Tetragonal Ta4Ru2NiPdSn4 from first principles

Ta4Ru2NiPdSn4 was derived from Ta2RuNiSn2 (I-42d) by replacing 50% of the Ni by Pd in an ordered pattern.

Method
The DFT code relaxed the cell in HSE06, with the DFT code's soft PAW datasets, plane waves to 420 eV, Gaussian smearing of 0.02 eV, and energies, forces and stresses corrected to twice the k-points along each axis by r2SCAN's change. A copy was also relaxed with r2SCAN and the machine-learned potential MACE-MPA-0.

Computing times, on virtual CPUs of a shared Intel Xeon server
Method | k-points | One run
HSE06 | 3×3×3 | 2.8 min on 2 CPUs
r2SCAN | 6×6×6 | 4.2 min on 2 CPUs
r2SCAN+rVV10 | 6×6×6 | 2.7 min on 8 CPUs
HSE12s | 3×3×3 | 3 min on 2 CPUs
MACE-MPA-0 | n/a | under 1 s on 1 CPU
One run is the wall time to compute the 12-atom cell from scratch, at fixed geometry with those k-points, plus any analysis of its bands, orbitals and charges, which differs between methods. Semilocal runs correct the energies, forces and stresses of HSE06 and HSE12s for a coarse k-mesh, and a single run's time leaves them out.

The properties listed below are for a state with no moment on Ni. The HSE06 k-mesh is coarse, which can put its gap about 0.05 eV off.

Structure
The crystal is tetragonal (I-4). Its primitive cell in fractional coordinates:
a, b, c = 7.482, 7.482, 7.482 Å; α, β, γ = 131.79°, 131.79°, 70.56°
Pd 0.75 0.25 0.5
Ni 0 0 0
Ru 0.25 0.75 0.5
Ru 0.5 0.5 0
Sn 0.1203 0.634 0.9983
Sn 0.366 0.3644 0.4863
Sn 0.6356 0.1219 0.0017
Sn 0.8781 0.8797 0.5137
Ta 0.6183 0.6294 0.4947
Ta 0.3706 0.8652 0.9888
Ta 0.1348 0.1236 0.5053
Ta 0.8764 0.3817 0.0112

Stability
At 0 K, PBEsol in a DFT program finds no imaginary vibration at the zone centre. Its HSE06 energy of mixing from Ta2RuNiSn2 and Ta2RuPdSn2 in the I-42d structure is +3 meV/atom.

Properties
Property | Method and value
Band gap (eV) | HSE06 gives 0.86, r2SCAN gives 0.60
Formation energy (eV/atom) | HSE06 gives −0.384, r2SCAN gives −0.291, MACE-MPA-0 gives −0.139
Volume per atom (Å³) | HSE06 gives 19.01, r2SCAN gives 19.19, MACE-MPA-0 gives 19.34
Bulk modulus (GPa) | HSE06 gives 177, r2SCAN gives 171, MACE-MPA-0 gives 179

In HSE06 the gap is indirect.